Relaxed structures: TiCo2NiSi2

The amount of Al in TiCo2NiSi2 was varied, by putting it in place of one Si atom (next to 5 Co, 3 Ni, 2 Si and 2 Ti) in cells of 24 and 12 atoms. In each cell the atoms and the lattice relaxed.

Al substituting for Si (next to 5 Co, 3 Ni, 2 Si and 2 Ti) in TiCo2NiSi2 (Pmc21), 12.5% Al, relaxed in PBEsol (VASP):
24
Lattice="-3.5162 -5.1793 0.0152 3.5162 -5.1793 0.0152 0 -0.0225 7.5786" pbc="T T T"
Co -1.728 -3.033 0.237
Co 1.728 -3.033 0.237
Si 0 -1.718 0.904
Si 0 -7.044 0.956
Ni 0 -9.732 1.388
Ni 0 -4.588 1.366
Ti -1.745 -5.956 2.505
Ti 1.745 -5.956 2.505
Si -1.751 -3.39 2.515
Si 1.751 -3.39 2.515
Co 0 -7.218 3.727
Co 0 -2.028 3.698
Co 0 -9.802 3.912
Co 0 -4.622 3.889
Si -1.742 -5.935 5.095
Si 1.742 -5.935 5.095
Ti -1.73 -3.32 5.078
Ti 1.73 -3.32 5.078
Ni 0 -1.947 6.237
Ni 0 -7.194 6.252
Al 0 -9.669 6.618
Si 0 -4.369 6.663
Co -1.683 -5.687 7.419
Co 1.683 -5.687 7.419

Al substituting for Si (next to 5 Co, 3 Ni, 2 Si and 2 Ti) in TiCo2NiSi2 (Pmc21), 25% Al, relaxed in PBEsol (VASP):
12
Lattice="-3.5123 0 0 0 -5.1992 0.0359 0 -0.053 7.612" pbc="T T T"
Co -1.756 -3.055 0.256
Si 0 -1.812 0.922
Ni 0 -4.61 1.405
Si -1.756 -3.426 2.524
Ti -1.756 -0.797 2.509
Co 0 -2.05 3.723
Co 0 -4.648 3.93
Ti -1.756 -3.304 5.084
Si -1.756 -0.735 5.122
Ni 0 -1.993 6.264
Al 0 -4.5 6.651
Co -1.756 -0.583 7.498
